Relaxed structures: Hf3ZrS6Se2

Biaxial strain was applied to Hf3ZrS6Se2 in the (100) plane. Positive strain is tensile. Indices refer to the conventional cell of the ordered crystal (Cm). The atoms and the rest of the lattice relaxed, so that the only stress is the imposed one.

Hf3ZrS6Se2 (Cm), -2.4% biaxial strain in the (100) plane, relaxed in PBE+D3(BJ) (VASP):
{"group": "Cm", "cell": {"a": 24.371, "b": 3.552, "c": 6.134, "beta": 104.46}, "sites": [["Hf", "2a", 0.2497, 0.5, 0.7502], ["Hf", "2a", 0.5, 0, 0.4998], ["Hf", "2a", 0.5, 0.5, 0.9998], ["S", "2a", 0.0623, 0.5, 0.8946], ["S", "2a", 0.1868, 0, 0.8524], ["S", "2a", 0.1869, 0.5, 0.3556], ["S", "2a", 0.3128, 0, 0.6496], ["S", "2a", 0.3135, 0.5, 0.1432], ["S", "2a", 0.4377, 0, 0.105], ["Se", "2a", 0.0704, 0, 0.4036], ["Se", "2a", 0.4295, 0.5, 0.5958], ["Zr", "2a", 0.2503, 0, 0.2503]]}

Hf3ZrS6Se2 (Cm), -1.2% biaxial strain in the (100) plane, relaxed in PBE+D3(BJ) (VASP):
{"group": "Cm", "cell": {"a": 24.299, "b": 3.595, "c": 6.21, "beta": 104.69}, "sites": [["Hf", "2a", 0.2497, 0.5, 0.7503], ["Hf", "2a", 0.5, 0, 0.4998], ["Hf", "2a", 0.5, 0.5, 0.9998], ["S", "2a", 0.0617, 0.5, 0.894], ["S", "2a", 0.1874, 0, 0.8529], ["S", "2a", 0.1875, 0.5, 0.3564], ["S", "2a", 0.3122, 0, 0.649], ["S", "2a", 0.3129, 0.5, 0.1426], ["S", "2a", 0.4383, 0, 0.1056], ["Se", "2a", 0.0699, 0, 0.4032], ["Se", "2a", 0.43, 0.5, 0.5963], ["Zr", "2a", 0.2503, 0, 0.2502]]}

Hf3ZrS6Se2 (Cm), +1.2% biaxial strain in the (100) plane, relaxed in PBE+D3(BJ) (VASP):
{"group": "Cm", "cell": {"a": 24.129, "b": 3.683, "c": 6.361, "beta": 105.15}, "sites": [["Hf", "2a", 0.2498, 0.5, 0.7505], ["Hf", "2a", 0.5, 0, 0.4997], ["Hf", "2a", 0.5, 0.5, 0.9997], ["S", "2a", 0.0605, 0.5, 0.8926], ["S", "2a", 0.1886, 0, 0.854], ["S", "2a", 0.1888, 0.5, 0.3579], ["S", "2a", 0.3111, 0, 0.6478], ["S", "2a", 0.3117, 0.5, 0.1414], ["S", "2a", 0.4395, 0, 0.107], ["Se", "2a", 0.069, 0, 0.4023], ["Se", "2a", 0.4309, 0.5, 0.5971], ["Zr", "2a", 0.2502, 0, 0.2501]]}

Hf3ZrS6Se2 (Cm), +2.4% biaxial strain in the (100) plane, relaxed in PBE+D3(BJ) (VASP):
{"group": "Cm", "cell": {"a": 24.034, "b": 3.726, "c": 6.436, "beta": 105.39}, "sites": [["Hf", "2a", 0.2499, 0.5, 0.7505], ["Hf", "2a", 0.5, 0, 0.4998], ["Hf", "2a", 0.5, 0.5, 0.9998], ["S", "2a", 0.0599, 0.5, 0.892], ["S", "2a", 0.1891, 0, 0.8544], ["S", "2a", 0.1894, 0.5, 0.3585], ["S", "2a", 0.3105, 0, 0.6472], ["S", "2a", 0.3111, 0.5, 0.1407], ["S", "2a", 0.4401, 0, 0.1077], ["Se", "2a", 0.0685, 0, 0.402], ["Se", "2a", 0.4314, 0.5, 0.5976], ["Zr", "2a", 0.2502, 0, 0.2498]]}

Hf3ZrS6Se2 (Cm), +2.4% biaxial strain in the (100) plane, other dimensions held, relaxed in PBE+D3(BJ) (VASP):
{"group": "Cm", "cell": {"a": 24.253, "b": 3.726, "c": 6.436, "beta": 105.29}, "sites": [["Hf", "2a", 0.2499, 0.5, 0.7505], ["Hf", "2a", 0.5, 0, 0.4998], ["Hf", "2a", 0.5, 0.5, 0.9998], ["S", "2a", 0.0594, 0.5, 0.8916], ["S", "2a", 0.1897, 0, 0.8546], ["S", "2a", 0.1898, 0.5, 0.359], ["S", "2a", 0.31, 0, 0.6467], ["S", "2a", 0.3106, 0.5, 0.1405], ["S", "2a", 0.4406, 0, 0.1081], ["Se", "2a", 0.068, 0, 0.4017], ["Se", "2a", 0.4319, 0.5, 0.5979], ["Zr", "2a", 0.2502, 0, 0.2499]]}
